Relaxed structures: ScVSi2

In ScVSi2, every Sc atom was replaced by Zr or Hf. Each began in the structure of ScVSi2, and the atoms and the lattice relaxed within its symmetry.

ScVSi2 (Pmn21), relaxed in LDA (VASP):
{"group": "Pmn2_1", "cell": {"a": 3.568, "b": 6.628, "c": 4.976}, "sites": [["Sc", "2a", 0, 0.5751, 0.1284], ["Si", "2a", 0, 0.1848, 0.8507], ["Si", "2a", 0, 0.7322, 0.6456], ["V", "2a", 0, 0.0679, 0.3752]]}
